Relaxed structures: MnCo2Al3

One point defect at a time was put into MnCo2Al3: Al vacancy (14-fold site); Al-on-Mn antisite; Mn-on-Co antisite. The perfect cell has 24 atoms. Its lattice was held, and the atoms relaxed.

A neutral Al vacancy (14-fold site) in MnCo2Al3 (P4/mmm), 24-atom cell, spin-polarized, relaxed in PBEsol:
{"group": "I4mm", "cell": {"a": 5.634, "c": 17.615}, "sites": [["Al", "2a", 0, 0, 0.1594], ["Al", "2a", 0, 0, 0.498], ["Al", "2a", 0, 0, 0.6624], ["Al", "2a", 0, 0, 0.8406], ["Al", "2a", 0, 0, 0.9969], ["Al", "4b", 0, 0.5, 0.1609], ["Al", "4b", 0, 0.5, 0.3413], ["Al", "4b", 0, 0.5, 0.4988], ["Co", "8c", 0.2462, 0.2462, 0.4179], ["Co", "8c", 0.2495, 0.2495, 0.5803], ["Mn", "8c", 0.2444, 0.2444, 0.2521]]}

A neutral Al-on-Mn antisite in MnCo2Al3 (P4/mmm), 24-atom cell, spin-polarized, relaxed in PBEsol:
{"group": "I4/mmm", "cell": {"a": 5.634, "c": 17.615}, "sites": [["Al", "2a", 0, 0, 0], ["Al", "8f", 0.25, 0.25, 0.25], ["Al", "16m", 0.2433, 0.2433, 0.4086], ["Co", "4e", 0, 0, 0.1683], ["Co", "4e", 0, 0, 0.3282], ["Co", "8g", 0, 0.5, 0.1699], ["Mn", "2b", 0, 0, 0.5], ["Mn", "4c", 0, 0.5, 0]]}

A neutral Mn-on-Co antisite in MnCo2Al3 (P4/mmm), 24-atom cell, spin-polarized, relaxed in PBEsol:
{"group": "I4mm", "cell": {"a": 5.634, "c": 17.615}, "sites": [["Al", "8c", 0.2486, 0.2486, 0.5897], ["Al", "8c", 0.249, 0.249, 0.2498], ["Al", "8c", 0.2498, 0.2498, 0.9105], ["Co", "2a", 0, 0, 0.3317], ["Co", "2a", 0, 0, 0.67], ["Co", "2a", 0, 0, 0.8299], ["Co", "4b", 0, 0.5, 0.1696], ["Co", "4b", 0, 0.5, 0.3309], ["Mn", "2a", 0, 0, 0.0004], ["Mn", "2a", 0, 0, 0.1678], ["Mn", "2a", 0, 0, 0.4999], ["Mn", "4b", 0, 0.5, 0.4996]]}
